Relaxed structures: Mg2Au3Ag4

Films of Mg2Au3Ag4 were cut with (001) or (100) faces. Each has the bulk's composition, and bare surfaces. Indices refer to the conventional cell of the ordered crystal (C2/m). The in-plane lattice was held at the bulk's, and all atoms relaxed.

Mg2Au3Ag4 (C2/m), relaxed in r2SCAN+SOC (our DFT code):
{"group": "C2/m", "cell": {"a": 9.366, "b": 4.085, "c": 8.657, "beta": 110.34}, "sites": [["Ag", "4i", 0.0024, 0, 0.6679], ["Ag", "4i", 0.1669, 0.5, 0.8916], ["Au", "2a", 0, 0, 0], ["Au", "4i", 0.1691, 0.5, 0.5587], ["Mg", "4i", 0.1668, 0.5, 0.2274]]}

Mg2Au3Ag4 (C2/m), relaxed in LDA (SIESTA):
{"group": "C2/m", "cell": {"a": 9.165, "b": 4.048, "c": 8.523, "beta": 110.09}, "sites": [["Ag", "4i", 0.0023, 0, 0.6683], ["Ag", "4i", 0.1668, 0.5, 0.8918], ["Au", "2a", 0, 0, 0], ["Au", "4i", 0.1682, 0.5, 0.5585], ["Mg", "4i", 0.1671, 0.5, 0.2261]]}

The (001) surface of Mg2Au3Ag4 (C2/m), 8.1 Å film, relaxed in r2SCAN (our DFT code):
9
Lattice="5.1245 0.0247 0 -1.6544 3.7462 0 0 0 20.1396" pbc="T T F"
Au 4.266 1.884 6.689
Ag 1.697 2.988 7.261
Mg 0.823 0.363 8.168
Ag 3.236 1.429 9.254
Au 0.751 2.57 10.07
Ag 3.39 3.736 10.886
Mg 2.333 1.03 11.972
Ag -0.195 2.152 12.878
Au 2.361 3.281 13.451

The (001) surface of Mg2Au3Ag4 (C2/m), 8.1 Å film, relaxed in PBEsol (our DFT code):
9
Lattice="5.0465 -0.0005 0 -1.6476 3.7308 0 0 0 20.1396" pbc="T T F"
Au 4.138 1.827 6.692
Ag 1.623 2.946 7.301
Mg 0.783 0.346 8.177
Ag 3.183 1.406 9.258
Au 0.727 2.55 10.07
Ag 3.318 3.694 10.881
Mg 2.319 1.024 11.962
Ag -0.169 2.155 12.838
Au 2.362 3.272 13.448

The (001) surface of Mg2Au3Ag4 (C2/m), 8.1 Å film, relaxed in r2SCAN+SOC (our DFT code):
9
Lattice="5.109 0.0237 0 -1.65 3.7364 0 0 0 20.1396" pbc="T T F"
Au 4.246 1.875 6.694
Ag 1.686 2.977 7.25
Mg 0.817 0.361 8.169
Ag 3.226 1.425 9.252
Au 0.748 2.563 10.07
Ag 3.379 3.725 10.888
Mg 2.329 1.029 11.971
Ag -0.19 2.149 12.89
Au 2.359 3.274 13.446

The (001) surface of Mg2Au3Ag4 (C2/m), 8.1 Å film, relaxed in LDA (SIESTA):
9
Lattice="5.0095 -0.0003 0 -1.6353 3.703 0 0 0 20.1396" pbc="T T F"
Au 4.118 1.819 6.713
Ag 1.623 2.929 7.339
Mg 0.789 0.348 8.203
Ag 3.17 1.4 9.265
Au 0.722 2.531 10.07
Ag 3.283 3.662 10.875
Mg 2.29 1.011 11.937
Ag -0.18 2.133 12.8
Au 2.335 3.244 13.426

The (100) surface of Mg2Au3Ag4 (C2/m), 8.7 Å film, relaxed in r2SCAN (our DFT code):
18
Lattice="8.6666 0 0 0 4.0952 0 0 0 20.2562" pbc="T T F"
Ag 0.084 0 6.515
Mg 3.034 0 6.585
Au 5.82 0 6.638
Au 1.596 2.048 7.768
Ag 7.347 2.048 7.806
Ag 4.451 2.048 7.966
Mg 0.158 0 9.325
Ag 3.059 0 9.468
Au 5.916 0 9.54
Au 7.508 2.048 10.716
Ag 1.698 2.048 10.788
Mg 4.599 2.048 10.931
Ag 0.307 0 12.29
Au 3.162 0 12.488
Ag 6.077 0 12.45
Au 7.604 2.048 13.618
Mg 1.724 2.048 13.671
Ag 4.674 2.048 13.741

The (100) surface of Mg2Au3Ag4 (C2/m), 8.7 Å film, relaxed in PBEsol (our DFT code):
18
Lattice="8.5862 0 0 0 4.0784 0 0 0 20.2562" pbc="T T F"
Ag 0.123 0 6.574
Mg 3.038 0 6.608
Au 5.828 0 6.685
Au 1.609 2.039 7.825
Ag 7.313 2.039 7.852
Ag 4.442 2.039 7.974
Mg 0.174 0 9.358
Ag 3.036 0 9.461
Au 5.88 0 9.526
Au 7.419 2.039 10.73
Ag 1.678 2.039 10.795
Mg 4.539 2.039 10.898
Ag 0.271 0 12.282
Au 3.104 0 12.431
Ag 5.986 0 12.404
Mg 1.675 2.039 13.649
Au 7.472 2.039 13.572
Ag 4.59 2.039 13.682

The (100) surface of Mg2Au3Ag4 (C2/m), 8.7 Å film, relaxed in r2SCAN+SOC (our DFT code):
18
Lattice="8.6563 0 0 0 4.0845 0 0 0 20.2562" pbc="T T F"
Ag 0.088 0 6.514
Mg 3.032 0 6.588
Au 5.82 0 6.655
Au 1.597 2.042 7.776
Ag 7.344 2.042 7.812
Ag 4.448 2.042 7.966
Mg 0.161 0 9.326
Ag 3.06 0 9.468
Au 5.919 0 9.536
Au 7.489 2.042 10.72
Ag 1.692 2.042 10.788
Mg 4.591 2.042 10.93
Ag 0.304 0 12.29
Ag 6.064 0 12.444
Au 3.155 0 12.481
Au 7.588 2.042 13.601
Mg 1.72 2.042 13.668
Ag 4.664 2.042 13.742

The (100) surface of Mg2Au3Ag4 (C2/m), 8.7 Å film, relaxed in LDA (SIESTA):
18
Lattice="8.5227 0 0 0 4.048 0 0 0 20.2562" pbc="T T F"
Ag 0.083 0 6.605
Mg 2.967 0 6.602
Au 5.744 0 6.686
Au 1.557 2.024 7.871
Ag 7.22 2.024 7.878
Ag 4.371 2.024 7.991
Mg 0.166 0 9.372
Ag 3.001 0 9.457
Au 5.828 0 9.52
Au 7.373 2.024 10.736
Ag 1.677 2.024 10.799
Mg 4.513 2.024 10.885
Ag 0.308 0 12.265
Au 3.121 0 12.385
Ag 5.981 0 12.379
Au 7.457 2.024 13.571
Mg 1.711 2.024 13.654
Ag 4.595 2.024 13.651
